Crystal record: Ta3WSe8 (R-3m)

Ta3WSe8 was built from TeSe2 (R-3m) by replacing 25% of the Te by W in an ordered pattern, then replacing Te by Ta.

Method
r2SCAN+rVV10: meta-GGA DFT (VASP), gave the structure
HSE06: hybrid DFT (VASP), at the r2SCAN+rVV10 geometry
rev-vdW-DF2: plane-wave DFT (VASP), relaxed for itself

Computing times, on virtual CPUs of a shared AMD EPYC server
Method | k-points | One run
r2SCAN+rVV10 (VASP) | 5×5×5 | 5.5 min on 2 CPUs
rev-vdW-DF2 (VASP) | 5×5×5 | 2.4 min on 2 CPUs
rMS-RPBEl (VASP) | 5×5×5 | 4.4 min on 1 CPU
HSE06 (VASP) | 6×6×6 | 59 min on 16 CPUs
One run is the wall time to compute the 12-atom cell from scratch, at fixed geometry with those k-points, plus any analysis of its bands, orbitals and charges, which differs between methods. HSE06 (VASP) takes its exact exchange from every second k-point along each axis.

The cell's proportions changed by 26% as it relaxed. HSE06 tends to make a metal's bands too wide and its moments too large, so a GGA is often nearer to measurement. The density of states is a broadened average over interpolated bands, and can be 20% or more from the value at the Fermi level itself.

Structure
The crystal is trigonal, R-3m (No. 166, hexagonal axes), with a = 6.898 Å, c = 19.397 Å. Its sites are Se 18h (0.1650, 0.3299, 0.0846), 6c (0, 0, 0.2478); W 3a (0, 0, 0); Ta 9e (0, 1/2, 0).

Properties
Property | Method and value
Formation energy (eV/atom) | r2SCAN+rVV10 gives −0.750, rev-vdW-DF2 gives −0.661
Volume per atom (Å³) | r2SCAN+rVV10 gives 22.21, rev-vdW-DF2 gives 21.75
Density of states within 0.4 eV of E_F (states/eV per atom) | r2SCAN+rVV10 gives 0.49, HSE06 gives 0.40, rev-vdW-DF2 gives 0.51

It has no band gap in r2SCAN+rVV10, and the states at the Fermi level are mainly Ta d, W d and Se p. It has none in HSE06 either.